Trigonal ZrTa2Si3 from first principles

This crystal was modelled from ZrTa2C3 (P-3m1; itself made from TaC by substitution) by replacing C by Si.

Structure relaxed by PBEsol in the program GPAW. Relaxed separately: the machine-learned potential MACE-MPA-0.

Computing times, on virtual CPUs of a shared server
Method | k-points | One run
PBEsol (GPAW) | 12×12×4 | 2.4 min on 2 CPUs
MACE-MPA-0 | n/a | under 1 s on 1 CPU
One run is the wall time to compute the 6-atom cell from scratch, at fixed geometry with those k-points, plus any analysis of its bands, orbitals and charges, which differs between methods.

A machine-learned potential finds that this structure, once disturbed, distorts and gains at least 300 meV per atom. The density of states is a broadened average over interpolated bands, and can be 20% or more from the value at the Fermi level itself.

The crystal is trigonal (P-3m1). Its primitive cell in fractional coordinates:
a, b, c = 3.68, 3.68, 8.916 Å; α, β, γ = 90°, 90°, 120°
Si 0.3333 0.6667 0.6788
Si 0.6667 0.3333 0.3212
Si 0 0 0
Zr 0 0 0.5
Ta 0.6667 0.3333 0.8436
Ta 0.3333 0.6667 0.1564

At 0 K, MACE-MPA-0 finds it unstable, with imaginary vibration in a supercell of 24 atoms (down to 32i cm⁻¹).

Formation energy (eV/atom): PBEsol gives −0.313, MACE-MPA-0 gives −0.317
Volume per atom (Å³): PBEsol gives 17.43, MACE-MPA-0 gives 17.43
Bulk modulus (GPa): MACE-MPA-0 gives 126
Density of states at E_F (states/eV per atom): PBEsol gives 0.56

It has no band gap in PBEsol, and the states at the Fermi level are mainly Ta d and Zr d.